Relaxed structures: TaWS4

In TaWS4, one Ta atom in 4 was replaced by V, Cr or Nb. All runs used one cell of 24 atoms, in which the atoms and the lattice relaxed.

V substituting for Ta in TaWS4 (P-6m2), 1 in 4, spin-polarized, relaxed in rev-vdW-DF2 (VASP):
{"group": "P-6m2", "cell": {"a": 6.454, "c": 12.243}, "sites": [["S", "2g", 0, 0, 0.127], ["S", "2h", "1/3", "2/3", 0.3718], ["S", "6n", 0, 0.5, 0.1271], ["S", "6n", 0.3226, 0.1613, 0.3723], ["Ta", "3k", 0.5031, 0.0062, 0.5], ["V", "1b", 0, 0, 0.5], ["W", "1c", "1/3", "2/3", 0], ["W", "3j", 0.3334, 0.1667, 0]]}

Cr substituting for Ta in TaWS4 (P-6m2), 1 in 4, relaxed in rev-vdW-DF2 (VASP):
{"group": "P-6m2", "cell": {"a": 6.433, "c": 12.22}, "sites": [["Cr", "1b", 0, 0, 0.5], ["S", "2g", 0, 0, 0.1275], ["S", "2h", "1/3", "2/3", 0.3706], ["S", "6n", 0.3186, 0.1593, 0.3736], ["S", "6n", 0.5, 0, 0.1277], ["Ta", "3k", 0.5016, 0.0032, 0.5], ["W", "1c", "1/3", "2/3", 0], ["W", "3j", 0.3333, 0.1667, 0]]}

Nb substituting for Ta in TaWS4 (P-6m2), 1 in 4, relaxed in rev-vdW-DF2 (VASP):
{"group": "P-6m2", "cell": {"a": 6.488, "c": 12.268}, "sites": [["Nb", "1b", 0, 0, 0.5], ["S", "2g", 0, 0, 0.1263], ["S", "2h", "1/3", "2/3", 0.3712], ["S", "6n", 0, 0.5, 0.1263], ["S", "6n", 0.3336, 0.1668, 0.3697], ["Ta", "3k", 0.5016, 0.0032, 0.5], ["W", "1c", "1/3", "2/3", 0], ["W", "3j", 0.3334, 0.1667, 0]]}
